Relaxed structures: HfZrTi2N4

Films of HfZrTi2N4 with (11-20) faces were cut to different thicknesses. Each has the bulk's composition, and bare surfaces. The in-plane lattice was held at the bulk's, and all atoms relaxed.

The (11-20) surface of HfZrTi2N4 (R-3m), 4.7 Å film, relaxed in r2SCAN:
24
Lattice="10.2827 -0.0022 0 -0.9483 5.328 0 0 0 16.1015" pbc="T T F"
N 6.17 2.058 6.535
Hf -0.474 2.664 6.525
N 3.164 3.268 6.535
Zr 5.141 -0.001 6.558
N 8.845 0.67 6.568
N 0.49 4.656 6.568
Ti 2.333 1.408 6.716
Ti 7.001 3.917 6.716
Hf 0 0 8.051
N 3.68 0.64 8.051
Ti 7.508 1.283 8.051
N 0.907 2.054 8.051
Zr 4.667 2.663 8.051
N 8.427 3.271 8.051
Ti 1.826 4.043 8.051
N 5.655 4.686 8.051
Ti 2.333 1.408 9.385
Ti 7.001 3.917 9.385
Zr 5.141 -0.001 9.544
N 8.845 0.67 9.534
N 0.49 4.656 9.534
N 6.17 2.058 9.567
Hf -0.474 2.664 9.576
N 3.164 3.268 9.567

The (11-20) surface of HfZrTi2N4 (R-3m), 4.7 Å film, relaxed in PBEsol:
24
Lattice="10.2193 0 0 -0.9413 5.2889 0 0 0 16.1015" pbc="T T F"
N 6.131 2.041 6.54
Hf -0.471 2.644 6.548
N 3.147 3.248 6.54
Zr 5.11 0 6.564
N 8.776 0.646 6.553
N 0.502 4.643 6.553
Ti 2.309 1.351 6.719
Ti 6.969 3.938 6.719
Hf 0 0 8.051
N 3.656 0.632 8.051
Ti 7.443 1.305 8.051
N 0.922 2.027 8.051
Zr 4.639 2.644 8.051
N 8.356 3.261 8.051
Ti 1.835 3.984 8.051
N 5.622 4.657 8.051
Ti 2.309 1.351 9.382
Ti 6.969 3.938 9.382
Zr 5.11 0 9.538
N 8.776 0.646 9.548
N 0.502 4.643 9.548
N 6.131 2.041 9.561
Hf -0.471 2.644 9.554
N 3.147 3.248 9.561

The (11-20) surface of HfZrTi2N4 (R-3m), 6.2 Å film, relaxed in r2SCAN:
32
Lattice="10.2827 -0.0022 0 -0.9483 5.328 0 0 0 17.6523" pbc="T T F"
Zr 5.141 -0.001 6.533
Hf -0.474 2.664 6.535
N 8.844 0.668 6.569
N 6.162 2.052 6.552
N 3.173 3.274 6.552
N 0.49 4.658 6.569
Ti 2.324 1.379 6.747
Ti 7.01 3.946 6.747
Ti 7.472 1.312 7.925
Ti 1.862 4.014 7.925
Hf 0 0 7.978
N 3.662 0.644 7.978
N 0.927 2.034 8
Zr 4.667 2.663 8.02
N 8.407 3.292 8
N 5.673 4.682 7.978
Zr 5.141 -0.001 9.633
N 8.881 0.628 9.652
Ti 2.337 1.35 9.727
N 6.147 2.018 9.674
Hf -0.474 2.664 9.674
N 3.188 3.308 9.674
Ti 6.998 3.976 9.727
N 0.453 4.698 9.652
Ti 7.484 1.282 10.906
Ti 1.85 4.043 10.906
Hf 0 0 11.117
N 3.647 0.61 11.1
N 0.965 1.994 11.084
Zr 4.667 2.663 11.119
N 8.37 3.332 11.084
N 5.688 4.716 11.1

The (11-20) surface of HfZrTi2N4 (R-3m), 6.2 Å film, relaxed in PBEsol:
32
Lattice="10.2193 0 0 -0.9413 5.2889 0 0 0 17.6523" pbc="T T F"
Zr 5.11 0 6.553
N 8.778 0.65 6.564
N 6.125 2.036 6.555
Hf -0.471 2.644 6.565
N 3.153 3.253 6.555
N 0.5 4.639 6.564
Ti 2.31 1.342 6.756
Ti 6.968 3.947 6.756
Hf 0 0 7.997
N 3.647 0.632 7.991
Ti 7.428 1.318 7.963
N 0.935 2.016 8.006
Zr 4.639 2.644 8.021
N 8.343 3.273 8.006
Ti 1.85 3.971 7.963
N 5.631 4.657 7.991
Zr 5.11 0 9.631
N 8.813 0.628 9.646
N 0.465 4.661 9.646
Ti 2.321 1.327 9.69
N 6.102 2.012 9.661
Hf -0.471 2.644 9.655
N 3.176 3.277 9.661
Ti 6.957 3.962 9.69
Ti 7.439 1.302 10.896
Ti 1.839 3.987 10.896
Hf 0 0 11.087
N 3.624 0.609 11.097
N 0.971 1.994 11.088
Zr 4.639 2.644 11.099
N 8.308 3.295 11.088
N 5.654 4.68 11.097

The (11-20) surface of HfZrTi2N4 (R-3m), 7.8 Å film, relaxed in r2SCAN:
40
Lattice="10.2827 -0.0022 0 -0.9483 5.328 0 0 0 19.2031" pbc="T T F"
Hf -0.474 2.664 6.434
N 6.175 2.05 6.544
N 3.16 3.276 6.544
Zr 5.141 -0.001 6.568
N 8.857 0.697 6.594
N 0.478 4.629 6.594
Ti 2.292 1.47 6.732
Ti 7.042 3.856 6.732
Hf 0 0 7.949
Ti 7.489 1.27 7.907
Ti 1.846 4.056 7.907
N 3.666 0.653 7.983
N 0.929 2.038 8.029
Zr 4.667 2.663 7.974
N 8.405 3.288 8.029
N 5.668 4.673 7.983
Zr 5.141 -0.001 9.602
N 8.857 0.637 9.602
Ti 2.357 1.325 9.602
N 6.166 2.012 9.602
Hf -0.474 2.664 9.602
N 3.169 3.314 9.602
Ti 6.977 4.001 9.602
N 0.477 4.689 9.602
N 3.666 0.653 11.22
N 0.929 2.038 11.174
Zr 4.667 2.663 11.229
N 8.405 3.288 11.174
N 5.668 4.673 11.22
Hf 0 0 11.254
Ti 7.489 1.27 11.296
Ti 1.846 4.056 11.296
Ti 2.292 1.47 12.471
Ti 7.042 3.856 12.471
Zr 5.141 -0.001 12.635
N 8.857 0.697 12.609
N 0.478 4.629 12.609
N 6.175 2.05 12.659
N 3.16 3.276 12.659
Hf -0.474 2.664 12.769

The (11-20) surface of HfZrTi2N4 (R-3m), 7.8 Å film, relaxed in PBEsol:
40
Lattice="10.2193 0 0 -0.9413 5.2889 0 0 0 19.2031" pbc="T T F"
N 6.129 2.037 6.549
N 3.149 3.252 6.549
Zr 5.11 0 6.57
N 8.785 0.658 6.572
Hf -0.471 2.644 6.555
N 0.493 4.63 6.572
Ti 2.305 1.361 6.766
Ti 6.973 3.928 6.766
Ti 7.429 1.301 7.918
Ti 1.849 3.988 7.918
Hf 0 0 7.976
N 3.641 0.638 8.019
N 0.941 2.017 8.026
Zr 4.639 2.644 7.976
N 8.337 3.272 8.026
N 5.637 4.651 8.019
Zr 5.11 0 9.602
N 8.785 0.64 9.602
Ti 2.326 1.321 9.602
N 6.127 2.011 9.602
Hf -0.471 2.644 9.602
N 3.151 3.278 9.602
Ti 6.952 3.968 9.602
N 0.493 4.649 9.602
Hf 0 0 11.227
N 3.641 0.638 11.184
N 0.941 2.017 11.177
Zr 4.639 2.644 11.228
N 8.337 3.272 11.177
N 5.637 4.651 11.184
Ti 7.429 1.301 11.285
Ti 1.849 3.988 11.285
Ti 2.305 1.361 12.437
Ti 6.973 3.928 12.437
Zr 5.11 0 12.633
N 8.785 0.658 12.631
Hf -0.471 2.644 12.648
N 0.493 4.63 12.631
N 6.129 2.037 12.654
N 3.149 3.252 12.654
